Relaxed structures: CdZn3S2Te2

The amount of Ga in strained CdZn3S2Te2 was varied, by putting it in place of one Zn atom (site 2 of 2) in cells of 32 and 16 atoms. In each cell the atoms and the lattice normal to the strained plane relaxed.

CdZn3S2Te2 (Cmm2), under -2% of biaxial strain in the (010) plane ({100} on the underlying tetragonal axes), relaxed in PBEsol (VASP):
{"group": "Cmm2", "cell": {"a": 8.053, "b": 8.448, "c": 5.683}, "sites": [["Cd", "2a", 0, 0, 0.955], ["S", "4e", 0, 0.2647, 0.744], ["Te", "4d", 0.2432, 0.5, 0.2662], ["Zn", "2b", 0, 0.5, 0.9683], ["Zn", "4c", 0.25, 0.25, 0.5282]]}

CdZn3S2Te2 (Cmm2), under -2% of biaxial strain in the (010) plane ({100} on the underlying tetragonal axes), relaxed in LDA (GPAW):
{"group": "Cmm2", "cell": {"a": 8.053, "b": 8.22, "c": 5.683}, "sites": [["Cd", "2a", 0, 0, 0.9628], ["S", "4e", 0, 0.2637, 0.7414], ["Te", "4d", 0.2418, 0.5, 0.2632], ["Zn", "2b", 0, 0.5, 0.969], ["Zn", "4c", 0.25, 0.25, 0.5295]]}

Ga substituting for Zn (site 2 of 2) in CdZn3S2Te2 (Cmm2), under -2% of biaxial strain in the (010) plane ({100} on the underlying tetragonal axes), 8.33% Ga, relaxed in PBEsol (VASP) (doubtful):
32
Lattice="8.0528 5.6831 0.0117 -8.0528 5.6831 -0.0117 0.0128 5.6831 8.4745" pbc="T T T"
Cd 0.005 5.414 0.014
Zn -4.028 5.486 -0.004
Te -2.07 7.197 0.002
S -3.969 4.23 1.986
S 3.885 4.265 1.975
Zn -2.01 2.963 2.116
Zn 1.922 2.99 2.111
Zn 2.111 8.673 2.132
Ga -2.01 8.821 2.116
S -0.051 4.23 2.246
S 0.148 9.948 2.269
Zn 0.008 5.486 4.235
Te -6.068 7.213 4.233
Te -1.95 7.197 4.23
Te 1.96 7.187 4.244
Cd -4.035 11.093 4.239
Cd 4.028 11.097 4.229
Te 6.102 7.162 4.251
Zn 0.045 11.197 4.278
S 0 4.221 6.227
S 0.015 9.905 6.245
Zn -6.03 8.697 6.347
Zn -1.996 8.684 6.365
Zn 2.023 8.674 6.359
Zn 6.042 8.684 6.352
S -4.007 9.904 6.479
S 4.03 9.905 6.472
Zn 4 11.197 8.44
Te -2.057 7.162 8.467
Te 2.086 7.187 8.474
Te 2.06 12.896 8.473
Cd 0.028 16.776 8.467

Ga substituting for Zn (site 2 of 2) in CdZn3S2Te2 (Cmm2), under -2% of biaxial strain in the (010) plane ({100} on the underlying tetragonal axes), 16.7% Ga, relaxed in PBEsol (VASP):
16
Lattice="8.0529 0 0.021 -4.0149 -5.6831 4.2662 -4.038 -5.6831 -4.2873" pbc="T T T"
S -0.052 -7.087 -2.285
Zn -2.019 -8.356 -2.144
Ga 2.007 -8.315 -2.133
S -3.986 -7.087 -2.002
Te -5.999 -9.871 0.002
Te -2.065 -9.847 -0.018
Cd 0.025 -5.979 0.019
Zn -4.037 -5.869 0.031
Te -2.054 -4.188 -0.023
Te 2.065 -4.164 0.018
Cd -0.025 -0.296 -0.019
Zn 4.037 -0.186 -0.031
S -4.014 -7.153 2.002
Zn -2.007 -8.395 2.133
Zn 2.019 -8.351 2.144
S -0.001 -7.153 2.265

Ga substituting for Zn (site 2 of 2) in CdZn3S2Te2 (Cmm2), under -2% of biaxial strain in the (010) plane ({100} on the underlying tetragonal axes), 16.7% Ga, relaxed in LDA (GPAW):
16
Lattice="8.0529 0 0.0396 -4.005 -5.6831 4.1158 -4.0479 -5.6831 -4.1554" pbc="T T T"
S -0.175 -7.092 -2.207
Zn -2.024 -8.439 -2.078
Ga 2.003 -8.145 -2.058
S -3.873 -7.092 -1.948
Te -5.986 -9.832 -0.057
Te -2.093 -9.937 -0.008
Zn -3.97 -5.873 0.031
Cd -0.025 -5.915 0.008
Te 2.093 -4.254 0.008
Te -2.067 -4.149 0.017
Cd 0.025 -0.232 -0.008
Zn 3.97 -0.19 -0.031
S -3.991 -7.185 1.95
Zn -2.003 -8.425 2.058
Zn 2.024 -8.352 2.078
S -0.014 -7.185 2.166
